Relaxed structures: GaAlPSb

Biaxial strain was applied to GaAlPSb in the (010) plane. Positive strain is tensile. Indices refer to the conventional cell of the ordered crystal (Pmm2). On the tetragonal axes of the simpler crystal in which Al and Ga aren't told apart, (010) is of the type {100}. The atoms and the rest of the lattice relaxed, so that the only stress is the imposed one.

GaAlPSb (Pmm2), relaxed in r2SCAN (VASP):
{"group": "Pmm2", "cell": {"a": 4.102, "b": 4.104, "c": 5.82}, "sites": [["Al", "1d", 0.5, 0.5, 0.5286], ["Ga", "1a", 0, 0, 0.974], ["P", "1b", 0, 0.5, 0.7486], ["Sb", "1c", 0.5, 0, 0.2489]]}

GaAlPSb (Pmm2), relaxed in MS0 (VASP):
{"group": "Pmm2", "cell": {"a": 4.097, "b": 4.119, "c": 5.848}, "sites": [["Al", "1d", 0.5, 0.5, 0.5276], ["Ga", "1a", 0, 0, 0.9754], ["P", "1b", 0, 0.5, 0.7488], ["Sb", "1c", 0.5, 0, 0.2482]]}

GaAlPSb (Pmm2), +1% biaxial strain in the (010) plane, relaxed in r2SCAN (VASP):
{"group": "Pmm2", "cell": {"a": 4.081, "b": 4.145, "c": 5.878}, "sites": [["Al", "1d", 0.5, 0.5, 0.5272], ["Ga", "1a", 0, 0, 0.9733], ["P", "1b", 0, 0.5, 0.7495], ["Sb", "1c", 0.5, 0, 0.25]]}

GaAlPSb (Pmm2), +1% biaxial strain in the (010) plane, relaxed in MS0 (VASP):
{"group": "Pmm2", "cell": {"a": 4.062, "b": 4.16, "c": 5.906}, "sites": [["Al", "1d", 0.5, 0.5, 0.5279], ["Ga", "1a", 0, 0, 0.9707], ["P", "1b", 0, 0.5, 0.7508], ["Sb", "1c", 0.5, 0, 0.2506]]}

GaAlPSb (Pmm2), +2% biaxial strain in the (010) plane, relaxed in r2SCAN (VASP):
{"group": "Pmm2", "cell": {"a": 4.062, "b": 4.186, "c": 5.936}, "sites": [["Al", "1d", 0.5, 0.5, 0.526], ["Ga", "1a", 0, 0, 0.9729], ["P", "1b", 0, 0.5, 0.7501], ["Sb", "1c", 0.5, 0, 0.251]]}

GaAlPSb (Pmm2), +2% biaxial strain in the (010) plane, relaxed in MS0 (VASP):
{"group": "Pmm2", "cell": {"a": 4.045, "b": 4.202, "c": 5.965}, "sites": [["Al", "1d", 0.5, 0.5, 0.5267], ["Ga", "1a", 0, 0, 0.9704], ["P", "1b", 0, 0.5, 0.7513], ["Sb", "1c", 0.5, 0, 0.2516]]}

GaAlPSb (Pmm2), +3% biaxial strain in the (010) plane, relaxed in r2SCAN (VASP):
{"group": "Pmm2", "cell": {"a": 4.045, "b": 4.227, "c": 5.995}, "sites": [["Al", "1d", 0.5, 0.5, 0.525], ["Ga", "1a", 0, 0, 0.9727], ["P", "1b", 0, 0.5, 0.7505], ["Sb", "1c", 0.5, 0, 0.2518]]}

GaAlPSb (Pmm2), +3% biaxial strain in the (010) plane, relaxed in PBEsol (VASP) (doubtful: it relaxed to a cell whose proportions differ from the given one's by over 8%):
{"group": "Pmm2", "cell": {"a": 4.03, "b": 4.214, "c": 5.98}, "sites": [["Al", "1d", 0.5, 0.5, 0.5251], ["Ga", "1a", 0, 0, 0.9714], ["P", "1b", 0, 0.5, 0.7519], ["Sb", "1c", 0.5, 0, 0.2516]]}

GaAlPSb (Pmm2), +3% biaxial strain in the (010) plane, relaxed in MS0 (VASP):
{"group": "Pmm2", "cell": {"a": 4.039, "b": 4.243, "c": 6.023}, "sites": [["Al", "1d", 0.5, 0.5, 0.5244], ["Ga", "1a", 0, 0, 0.9737], ["P", "1b", 0, 0.5, 0.7505], ["Sb", "1c", 0.5, 0, 0.2515]]}

GaAlPSb (Pmm2), +3% biaxial strain in the (010) plane, other dimensions held, relaxed in r2SCAN (VASP):
{"group": "Pmm2", "cell": {"a": 4.102, "b": 4.227, "c": 5.995}, "sites": [["Al", "1d", 0.5, 0.5, 0.5257], ["Ga", "1a", 0, 0, 0.9738], ["P", "1b", 0, 0.5, 0.7496], ["Sb", "1c", 0.5, 0, 0.2509]]}

GaAlPSb (Pmm2), +3% biaxial strain in the (010) plane, other dimensions held, relaxed in PBEsol (VASP):
{"group": "Pmm2", "cell": {"a": 4.096, "b": 4.214, "c": 5.98}, "sites": [["Al", "1d", 0.5, 0.5, 0.5259], ["Ga", "1a", 0, 0, 0.9731], ["P", "1b", 0, 0.5, 0.7506], ["Sb", "1c", 0.5, 0, 0.2504]]}

GaAlPSb (Pmm2), +3% biaxial strain in the (010) plane, other dimensions held, relaxed in MS0 (VASP):
{"group": "Pmm2", "cell": {"a": 4.098, "b": 4.243, "c": 6.023}, "sites": [["Al", "1d", 0.5, 0.5, 0.5251], ["Ga", "1a", 0, 0, 0.9749], ["P", "1b", 0, 0.5, 0.7495], ["Sb", "1c", 0.5, 0, 0.2506]]}
